Relaxed structures: In3AlAsP3

In In3AlAsP3, every As atom was replaced by N or Sb. Each began in the structure of In3AlAsP3, and the atoms and the lattice relaxed within its symmetry.

In3AlAsP3 (Pmm2), relaxed in r2SCAN (our DFT code):
{"group": "Pmm2", "cell": {"a": 4.137, "b": 8.248, "c": 5.851}, "sites": [["Al", "1a", 0, 0, 0.013], ["As", "1c", 0.5, 0, 0.7806], ["In", "1b", 0, 0.5, 0.995], ["In", "2h", 0.5, 0.2462, 0.4958], ["P", "1d", 0.5, 0.5, 0.7411], ["P", "2g", 0, 0.2399, 0.2393]]}

In3AlAsP3 (Pmm2), relaxed in r2SCAN+SOC (our DFT code):
{"group": "Pmm2", "cell": {"a": 4.136, "b": 8.246, "c": 5.849}, "sites": [["Al", "1a", 0, 0, 0.013], ["As", "1c", 0.5, 0, 0.7805], ["In", "1b", 0, 0.5, 0.995], ["In", "2h", 0.5, 0.2462, 0.4958], ["P", "1d", 0.5, 0.5, 0.7411], ["P", "2g", 0, 0.2399, 0.2394]]}

In3AlAsP3 (Pmm2), relaxed in r2SCAN0+SOC (our DFT code):
{"group": "Pmm2", "cell": {"a": 4.113, "b": 8.201, "c": 5.821}, "sites": [["Al", "1a", 0, 0, 0.0127], ["As", "1c", 0.5, 0, 0.7792], ["In", "1b", 0, 0.5, 0.9952], ["In", "2h", 0.5, 0.2465, 0.4959], ["P", "1d", 0.5, 0.5, 0.7415], ["P", "2g", 0, 0.2404, 0.2398]]}

In3AlAsP3 (Pmm2), relaxed in rev-vdW-DF2 (CP2K):
{"group": "Pmm2", "cell": {"a": 4.172, "b": 8.316, "c": 5.902}, "sites": [["Al", "1a", 0, 0, 0.0143], ["As", "1c", 0.5, 0, 0.7824], ["In", "1b", 0, 0.5, 0.9947], ["In", "2h", 0.5, 0.2461, 0.4955], ["P", "1d", 0.5, 0.5, 0.7404], ["P", "2g", 0, 0.2394, 0.2386]]}

In3AlP3N (Pmm2), relaxed in r2SCAN (our DFT code):
{"group": "Pmm2", "cell": {"a": 3.836, "b": 8.046, "c": 5.461}, "sites": [["Al", "1a", 0, 0, 0.9404], ["In", "1b", 0, 0.5, 0.0297], ["In", "2h", 0.5, 0.2158, 0.526], ["N", "1c", 0.5, 0, 0.7825], ["P", "1d", 0.5, 0.5, 0.736], ["P", "2g", 0, 0.2191, 0.2297]]}

In3AlP3N (Pmm2), relaxed in PBEsol (our DFT code):
{"group": "Pmm2", "cell": {"a": 3.82, "b": 8.012, "c": 5.436}, "sites": [["Al", "1a", 0, 0, 0.9362], ["In", "1b", 0, 0.5, 0.032], ["In", "2h", 0.5, 0.216, 0.5265], ["N", "1c", 0.5, 0, 0.783], ["P", "1d", 0.5, 0.5, 0.7367], ["P", "2g", 0, 0.2184, 0.2296]]}

In3AlP3N (Pmm2), relaxed in r2SCAN+SOC (our DFT code):
{"group": "Pmm2", "cell": {"a": 3.835, "b": 8.043, "c": 5.461}, "sites": [["Al", "1a", 0, 0, 0.9403], ["In", "1b", 0, 0.5, 0.0297], ["In", "2h", 0.5, 0.2159, 0.526], ["N", "1c", 0.5, 0, 0.7825], ["P", "1d", 0.5, 0.5, 0.7361], ["P", "2g", 0, 0.2191, 0.2297]]}

In3AlP3N (Pmm2), relaxed in HSE06 (our DFT code):
{"group": "Pmm2", "cell": {"a": 3.834, "b": 8.029, "c": 5.454}, "sites": [["Al", "1a", 0, 0, 0.9403], ["In", "1b", 0, 0.5, 0.0295], ["In", "2h", 0.5, 0.2158, 0.526], ["N", "1c", 0.5, 0, 0.7809], ["P", "1d", 0.5, 0.5, 0.7366], ["P", "2g", 0, 0.2192, 0.2304]]}

In3AlSbP3 (Pmm2), relaxed in r2SCAN (our DFT code):
{"group": "Pmm2", "cell": {"a": 4.229, "b": 8.383, "c": 5.978}, "sites": [["Al", "1a", 0, 0, 0.0398], ["In", "1b", 0, 0.5, 0.9858], ["In", "2h", 0.5, 0.2582, 0.4865], ["P", "1d", 0.5, 0.5, 0.7417], ["P", "2g", 0, 0.2478, 0.2405], ["Sb", "1c", 0.5, 0, 0.7787]]}

In3AlSbP3 (Pmm2), relaxed in r2SCAN+SOC (our DFT code):
{"group": "Pmm2", "cell": {"a": 4.228, "b": 8.381, "c": 5.976}, "sites": [["Al", "1a", 0, 0, 0.0398], ["In", "1b", 0, 0.5, 0.9858], ["In", "2h", 0.5, 0.2582, 0.4865], ["P", "1d", 0.5, 0.5, 0.7418], ["P", "2g", 0, 0.2478, 0.2405], ["Sb", "1c", 0.5, 0, 0.7786]]}

In3AlSbP3 (Pmm2), relaxed in r2SCAN0+SOC (our DFT code):
{"group": "Pmm2", "cell": {"a": 4.201, "b": 8.333, "c": 5.947}, "sites": [["Al", "1a", 0, 0, 0.0393], ["In", "1b", 0, 0.5, 0.986], ["In", "2h", 0.5, 0.2583, 0.4867], ["P", "1d", 0.5, 0.5, 0.742], ["P", "2g", 0, 0.2483, 0.2409], ["Sb", "1c", 0.5, 0, 0.7775]]}

In3AlSbP3 (Pmm2), relaxed in rev-vdW-DF2 (CP2K):
{"group": "Pmm2", "cell": {"a": 4.266, "b": 8.449, "c": 6.027}, "sites": [["Al", "1a", 0, 0, 0.0401], ["In", "1b", 0, 0.5, 0.9856], ["In", "2h", 0.5, 0.2581, 0.4862], ["P", "1d", 0.5, 0.5, 0.7414], ["P", "2g", 0, 0.247, 0.24], ["Sb", "1c", 0.5, 0, 0.7805]]}

In3AlSbP3 (Pmm2), held on the lattice of In3AlAsP3, relaxed in r2SCAN (our DFT code):
{"group": "Pmm2", "cell": {"a": 4.138, "b": 8.252, "c": 5.846}, "sites": [["Al", "1a", 0, 0, 0.0412], ["In", "1b", 0, 0.5, 0.9863], ["In", "2h", 0.5, 0.2582, 0.4864], ["P", "1d", 0.5, 0.5, 0.7419], ["P", "2g", 0, 0.2482, 0.2397], ["Sb", "1c", 0.5, 0, 0.7783]]}

In3AlSbP3 (Pmm2), held on the lattice of In3AlAsP3, relaxed in PBEsol (our DFT code):
{"group": "Pmm2", "cell": {"a": 4.126, "b": 8.222, "c": 5.818}, "sites": [["Al", "1a", 0, 0, 0.042], ["In", "1b", 0, 0.5, 0.9858], ["In", "2h", 0.5, 0.2585, 0.4861], ["P", "1d", 0.5, 0.5, 0.7422], ["P", "2g", 0, 0.2491, 0.2399], ["Sb", "1c", 0.5, 0, 0.7778]]}

In3AlSbP3 (Pmm2), held on the lattice of In3AlAsP3, relaxed in r2SCAN+SOC (our DFT code):
{"group": "Pmm2", "cell": {"a": 4.137, "b": 8.249, "c": 5.844}, "sites": [["Al", "1a", 0, 0, 0.0411], ["In", "1b", 0, 0.5, 0.9863], ["In", "2h", 0.5, 0.2583, 0.4864], ["P", "1d", 0.5, 0.5, 0.742], ["P", "2g", 0, 0.2483, 0.2397], ["Sb", "1c", 0.5, 0, 0.7782]]}

In3AlSbP3 (Pmm2), held on the lattice of In3AlAsP3, relaxed in HSE06 (our DFT code):
{"group": "Pmm2", "cell": {"a": 4.137, "b": 8.247, "c": 5.843}, "sites": [["Al", "1a", 0, 0, 0.0411], ["In", "1b", 0, 0.5, 0.9861], ["In", "2h", 0.5, 0.2581, 0.4865], ["P", "1d", 0.5, 0.5, 0.7418], ["P", "2g", 0, 0.2484, 0.2399], ["Sb", "1c", 0.5, 0, 0.7782]]}
